Relaxed structures: HfZrCGe

One point defect at a time was put into HfZrCGe: Zr-on-Ge antisite (next to 6 Hf); Hf vacancy; Zr-on-Hf antisite. The perfect cell has 32 atoms. Its lattice was held, and the atoms relaxed.

A neutral Zr-on-Ge antisite (next to 6 Hf) in HfZrCGe (P-6m2), 32-atom cell, relaxed in r2SCAN:
{"group": "P-6m2", "cell": {"a": 6.632, "c": 13.602}, "sites": [["C", "2i", "2/3", "1/3", 0.2497], ["C", "6n", 0.1683, 0.3366, 0.2502], ["Ge", "1c", "1/3", "2/3", 0], ["Ge", "3j", 0.3313, 0.1657, 0], ["Ge", "3k", 0.5035, 0.0069, 0.5], ["Hf", "2h", "1/3", "2/3", 0.3439], ["Hf", "6n", 0.3344, 0.1672, 0.3388], ["Zr", "1b", 0, 0, 0.5], ["Zr", "2g", 0, 0, 0.1555], ["Zr", "6n", 0.0014, 0.5007, 0.1556]]}

A neutral Zr-on-Ge antisite (next to 6 Hf) in HfZrCGe (P-6m2), 32-atom cell, relaxed in PBEsol:
{"group": "P-6m2", "cell": {"a": 6.56, "c": 13.583}, "sites": [["C", "2i", "2/3", "1/3", 0.2495], ["C", "6n", 0.168, 0.336, 0.2502], ["Ge", "1c", "1/3", "2/3", 0], ["Ge", "3j", 0.3317, 0.1658, 0], ["Ge", "3k", 0.5031, 0.0062, 0.5], ["Hf", "2h", "1/3", "2/3", 0.3436], ["Hf", "6n", 0.3348, 0.1674, 0.339], ["Zr", "1b", 0, 0, 0.5], ["Zr", "2g", 0, 0, 0.1559], ["Zr", "6n", 0.0014, 0.5007, 0.1559]]}

A neutral Hf vacancy in HfZrCGe (P-6m2), 32-atom cell, relaxed in r2SCAN:
{"group": "P3m1", "cell": {"a": 6.632, "c": 13.602}, "sites": [["C", "1c", "2/3", "1/3", 0.2587], ["C", "1c", "2/3", "1/3", 0.7462], ["C", "3d", 0.1575, 0.3151, 0.2488], ["C", "3d", 0.1655, 0.3309, 0.7463], ["Ge", "1a", 0, 0, 0.499], ["Ge", "1b", "1/3", "2/3", 0.0022], ["Ge", "3d", 0.0192, 0.5096, 0.4974], ["Ge", "3d", 0.3468, 0.1734, 0.0013], ["Hf", "1b", "1/3", "2/3", 0.6582], ["Hf", "3d", 0.3291, 0.1645, 0.3428], ["Hf", "3d", 0.3344, 0.1672, 0.6559], ["Zr", "1a", 0, 0, 0.1536], ["Zr", "1a", 0, 0, 0.8434], ["Zr", "3d", 0.0065, 0.5033, 0.1646], ["Zr", "3d", 0.5001, 0.0002, 0.8411]]}

A neutral Hf vacancy in HfZrCGe (P-6m2), 32-atom cell, relaxed in PBEsol:
{"group": "P3m1", "cell": {"a": 6.56, "c": 13.583}, "sites": [["C", "1c", "2/3", "1/3", 0.2575], ["C", "1c", "2/3", "1/3", 0.7465], ["C", "3d", 0.1586, 0.3171, 0.2493], ["C", "3d", 0.1655, 0.3311, 0.7467], ["Ge", "1a", 0, 0, 0.4989], ["Ge", "1b", "1/3", "2/3", 0.0021], ["Ge", "3d", 0.0204, 0.5102, 0.4969], ["Ge", "3d", 0.3446, 0.1723, 0.0014], ["Hf", "1b", "1/3", "2/3", 0.6587], ["Hf", "3d", 0.3297, 0.1649, 0.3425], ["Hf", "3d", 0.3342, 0.1671, 0.6561], ["Zr", "1a", 0, 0, 0.1545], ["Zr", "1a", 0, 0, 0.843], ["Zr", "3d", 0.006, 0.503, 0.1643], ["Zr", "3d", 0.5002, 0.0004, 0.841]]}

A neutral Zr-on-Hf antisite in HfZrCGe (P-6m2), 32-atom cell, relaxed in r2SCAN:
{"group": "P3m1", "cell": {"a": 6.632, "c": 13.602}, "sites": [["C", "1c", "2/3", "1/3", 0.255], ["C", "1c", "2/3", "1/3", 0.7452], ["C", "3d", 0.1656, 0.3311, 0.2543], ["C", "3d", 0.1669, 0.3337, 0.7448], ["Ge", "1a", 0, 0, 0.5001], ["Ge", "1b", "1/3", "2/3", 0], ["Ge", "3d", 0.335, 0.1675, 0.9998], ["Ge", "3d", 0.5031, 0.0062, 0.5006], ["Hf", "1b", "1/3", "2/3", 0.6544], ["Hf", "3d", 0.333, 0.1665, 0.3442], ["Hf", "3d", 0.3332, 0.1666, 0.6559], ["Zr", "1a", 0, 0, 0.1578], ["Zr", "1a", 0, 0, 0.8415], ["Zr", "1b", "1/3", "2/3", 0.3468], ["Zr", "3d", 0.0003, 0.5001, 0.8412], ["Zr", "3d", 0.0003, 0.5002, 0.1588]]}

A neutral Zr-on-Hf antisite in HfZrCGe (P-6m2), 32-atom cell, relaxed in PBEsol:
{"group": "P3m1", "cell": {"a": 6.56, "c": 13.583}, "sites": [["C", "1c", "2/3", "1/3", 0.2542], ["C", "1c", "2/3", "1/3", 0.7459], ["C", "3d", 0.1657, 0.3315, 0.2536], ["C", "3d", 0.1668, 0.3337, 0.7457], ["Ge", "1a", 0, 0, 0.5001], ["Ge", "1b", "1/3", "2/3", 0], ["Ge", "3d", 0.3347, 0.1673, 0.9998], ["Ge", "3d", 0.5025, 0.005, 0.5005], ["Hf", "1b", "1/3", "2/3", 0.6552], ["Hf", "3d", 0.333, 0.1665, 0.3437], ["Hf", "3d", 0.3333, 0.1666, 0.6564], ["Zr", "1a", 0, 0, 0.1581], ["Zr", "1a", 0, 0, 0.8413], ["Zr", "1b", "1/3", "2/3", 0.3459], ["Zr", "3d", 0.0002, 0.5001, 0.159], ["Zr", "3d", 0.0002, 0.5001, 0.841]]}
